Relaxed structures: MoRuCoSi3

In MoRuCoSi3, one Si atom in 18 (next to 4 Co and 6 Si) was replaced by Al or As. All runs used one cell of 36 atoms, in which the atoms and the lattice relaxed.

Al substituting for Si (next to 4 Co and 6 Si) in MoRuCoSi3 (R3m), 1 in 18, relaxed in r2SCAN:
36
Lattice="5.8394 3.3716 0.0001 0 6.7433 0.0003 0 -2.2472 13.2996" pbc="T T T"
Ru 0 0.03 0.104
Ru 1.971 3.357 0.099
Ru 3.868 6.728 0.099
Si 1.947 1.124 1.034
Si 0 4.496 0.963
Si 3.892 4.495 1.034
Mo 0 -0.005 2.647
Mo 1.942 3.374 2.645
Mo 3.897 6.746 2.645
Co 0 4.496 3.327
Co 1.947 1.124 3.413
Co 3.892 4.496 3.413
Si 0 2.238 4.27
Si 3.884 2.253 4.271
Si 1.955 5.624 4.271
Si 1.947 1.124 5.806
Al 0 4.496 5.789
Si 3.892 4.495 5.806
Co 0 2.186 6.586
Co 3.839 2.279 6.587
Co 2 5.651 6.587
Si 0 -0.02 7.307
Si 1.933 3.382 7.308
Si 3.907 6.754 7.308
Mo 0 2.239 8.966
Mo 3.885 2.253 8.977
Mo 1.955 5.624 8.977
Ru 0 0.003 9.872
Ru 1.937 3.371 9.872
Ru 3.902 6.742 9.873
Si 1.953 1.12 10.902
Si 0 4.504 10.909
Si 3.886 4.492 10.903
Si 0 0.026 12.293
Si 1.925 3.359 12.294
Si 3.914 6.731 12.295

Al substituting for Si (next to 4 Co and 6 Si) in MoRuCoSi3 (R3m), 1 in 18, relaxed in PBEsol:
36
Lattice="5.8244 3.3629 0.0003 0 6.7258 0.0006 0 -2.2408 13.2508" pbc="T T T"
Ru 0 0.029 0.095
Ru 1.965 3.35 0.091
Ru 3.86 6.713 0.091
Si 1.942 1.122 1.029
Si 0 4.485 0.964
Si 3.882 4.485 1.029
Mo 0 -0.002 2.631
Mo 1.939 3.365 2.629
Mo 3.885 6.728 2.63
Co 0 4.484 3.312
Co 1.942 1.121 3.393
Co 3.883 4.484 3.393
Si 0 2.235 4.243
Si 3.876 2.246 4.245
Si 1.948 5.609 4.245
Si 1.942 1.121 5.782
Al 0 4.484 5.767
Si 3.882 4.484 5.783
Co 0 2.18 6.56
Co 3.829 2.273 6.561
Co 1.995 5.636 6.562
Si 0 -0.021 7.296
Si 1.926 3.374 7.297
Si 3.898 6.737 7.297
Mo 0 2.233 8.944
Mo 3.875 2.247 8.954
Mo 1.95 5.61 8.955
Ru 0 0.002 9.842
Ru 1.933 3.362 9.843
Ru 3.892 6.725 9.843
Si 1.948 1.118 10.848
Si 3.876 4.48 10.848
Si 0 4.492 10.854
Si 0 0.026 12.264
Si 1.921 3.352 12.265
Si 3.903 6.715 12.265

Al substituting for Si (next to 4 Co and 6 Si) in MoRuCoSi3 (R3m), 1 in 18, relaxed in r2SCAN+rVV10:
36
Lattice="5.8271 3.3645 0.0003 0 6.7291 0.0005 0 -2.242 13.2786" pbc="T T T"
Ru 0 0.031 0.104
Ru 1.968 3.35 0.099
Ru 3.859 6.714 0.099
Si 1.943 1.122 1.033
Si 0 4.487 0.962
Si 3.884 4.486 1.033
Mo 0 -0.004 2.642
Mo 1.938 3.367 2.641
Mo 3.889 6.732 2.641
Co 0 4.486 3.322
Co 1.943 1.122 3.407
Co 3.884 4.486 3.407
Si 0 2.234 4.264
Si 3.876 2.248 4.265
Si 1.951 5.613 4.266
Si 1.943 1.122 5.796
Al 0 4.486 5.78
Si 3.884 4.486 5.796
Co 0 2.182 6.575
Co 3.832 2.274 6.576
Co 1.996 5.639 6.577
Si 0 -0.02 7.296
Si 1.928 3.375 7.296
Si 3.899 6.74 7.296
Mo 0 2.234 8.951
Mo 3.876 2.248 8.962
Mo 1.951 5.613 8.962
Ru 0 0.003 9.856
Ru 1.933 3.364 9.857
Ru 3.894 6.728 9.857
Si 1.95 1.118 10.886
Si 0 4.495 10.892
Si 3.877 4.482 10.886
Si 0 0.027 12.275
Si 1.92 3.353 12.277
Si 3.907 6.717 12.277

Al substituting for Si (next to 4 Co and 6 Si) in MoRuCoSi3 (R3m), 1 in 18, relaxed in HSE06:
36
Lattice="5.811 3.3552 -0.0002 0 6.7104 -0.0005 0 -2.2378 13.2457" pbc="T T T"
Ru 0 0.046 0.118
Ru 1.975 3.33 0.113
Ru 3.836 6.685 0.113
Si 0 4.474 0.944
Si 1.939 1.116 1.033
Si 3.872 4.472 1.032
Mo 0 -0.008 2.634
Mo 1.93 3.358 2.632
Mo 3.881 6.713 2.631
Co 0 4.473 3.301
Co 1.938 1.118 3.392
Co 3.873 4.473 3.392
Si 0 2.223 4.25
Si 3.862 2.243 4.251
Si 1.948 5.598 4.251
Si 1.938 1.118 5.775
Al 0 4.474 5.759
Si 3.873 4.473 5.775
Co 0 2.173 6.561
Co 3.82 2.268 6.562
Co 1.991 5.623 6.562
Si 0 -0.02 7.284
Si 1.926 3.366 7.285
Si 3.885 6.721 7.284
Mo 0 2.228 8.926
Mo 3.866 2.242 8.944
Mo 1.945 5.597 8.944
Ru 0 0.008 9.827
Ru 1.927 3.352 9.828
Ru 3.884 6.707 9.828
Si 1.948 1.112 10.861
Si 0 4.486 10.865
Si 3.863 4.468 10.861
Si 0 0.034 12.24
Si 1.908 3.335 12.243
Si 3.903 6.691 12.242

As substituting for Si (next to 4 Co and 6 Si) in MoRuCoSi3 (R3m), 1 in 18, relaxed in r2SCAN:
36
Lattice="5.8583 3.3822 0 0 6.7645 -0.0001 0 -2.255 13.2423" pbc="T T T"
Ru 0 -0.005 0.099
Ru 1.948 3.384 0.106
Ru 3.91 6.767 0.106
Si 1.952 1.127 0.978
Si 0 4.51 0.98
Si 3.906 4.509 0.978
Mo 0 -0.01 2.612
Mo 1.944 3.387 2.616
Mo 3.914 6.769 2.616
Co 1.952 1.127 3.368
Co 0 4.51 3.388
Co 3.906 4.509 3.368
Si 0 2.205 4.208
Si 3.863 2.28 4.208
Si 1.995 5.662 4.208
Si 1.953 1.128 5.775
As 0 4.509 5.782
Si 3.906 4.51 5.775
Co 0 2.257 6.535
Co 3.908 2.253 6.535
Co 1.95 5.636 6.535
Si 0 0.05 7.317
Si 1.996 3.357 7.317
Si 3.862 6.739 7.317
Mo 3.917 2.248 8.967
Mo 0 2.268 8.968
Mo 1.941 5.63 8.967
Ru 0 0.007 9.847
Ru 1.96 3.379 9.847
Ru 3.899 6.761 9.847
Si 1.952 1.128 10.841
Si 0 4.509 10.829
Si 3.906 4.51 10.841
Si 0 -0.003 12.271
Si 1.957 3.383 12.271
Si 3.901 6.766 12.271

As substituting for Si (next to 4 Co and 6 Si) in MoRuCoSi3 (R3m), 1 in 18, relaxed in PBEsol:
36
Lattice="5.8465 3.3753 0 0 6.7506 -0.0001 0 -2.2503 13.1903" pbc="T T T"
Ru 0 -0.004 0.09
Ru 1.946 3.377 0.098
Ru 3.901 6.752 0.098
Si 1.948 1.125 0.977
Si 0 4.501 0.98
Si 3.898 4.5 0.977
Mo 0 -0.009 2.598
Mo 1.941 3.38 2.602
Mo 3.905 6.755 2.602
Co 1.948 1.125 3.352
Co 0 4.501 3.367
Co 3.898 4.5 3.352
Si 0 2.206 4.18
Si 3.86 2.272 4.18
Si 1.987 5.648 4.18
Si 1.949 1.125 5.756
As 0 4.5 5.766
Si 3.898 4.501 5.756
Co 0 2.25 6.509
Co 3.897 2.25 6.509
Co 1.949 5.626 6.509
Si 0 0.046 7.298
Si 1.989 3.352 7.298
Si 3.857 6.727 7.298
Mo 3.908 2.244 8.938
Mo 0 2.262 8.938
Mo 1.938 5.619 8.938
Ru 0 0.007 9.812
Ru 1.955 3.372 9.812
Ru 3.891 6.747 9.812
Si 1.949 1.125 10.786
Si 0 4.5 10.774
Si 3.898 4.501 10.786
Si 0 -0.001 12.237
Si 1.953 3.376 12.237
Si 3.894 6.751 12.237

As substituting for Si (next to 4 Co and 6 Si) in MoRuCoSi3 (R3m), 1 in 18, relaxed in r2SCAN+rVV10:
36
Lattice="5.8463 3.3753 0 0 6.7505 0 0 -2.2502 13.2195" pbc="T T T"
Ru 0 -0.005 0.097
Ru 1.944 3.378 0.105
Ru 3.902 6.753 0.105
Si 1.948 1.125 0.977
Si 0 4.501 0.98
Si 3.898 4.5 0.977
Mo 0 -0.009 2.608
Mo 1.94 3.38 2.612
Mo 3.906 6.755 2.612
Co 1.948 1.125 3.364
Co 0 4.501 3.384
Co 3.898 4.5 3.364
Si 0 2.202 4.202
Si 3.856 2.274 4.201
Si 1.99 5.65 4.201
Si 1.949 1.125 5.766
As 0 4.5 5.773
Si 3.898 4.5 5.766
Co 3.901 2.248 6.523
Co 0 2.254 6.524
Co 1.945 5.623 6.523
Si 0 0.05 7.302
Si 1.992 3.35 7.302
Si 3.855 6.726 7.302
Mo 3.909 2.243 8.95
Mo 1.937 5.619 8.95
Mo 0 2.264 8.95
Ru 0 0.007 9.83
Ru 1.956 3.372 9.83
Ru 3.89 6.747 9.83
Si 1.948 1.125 10.824
Si 0 4.5 10.812
Si 3.898 4.501 10.824
Si 0 -0.003 12.25
Si 3.893 6.752 12.25
Si 1.953 3.377 12.25
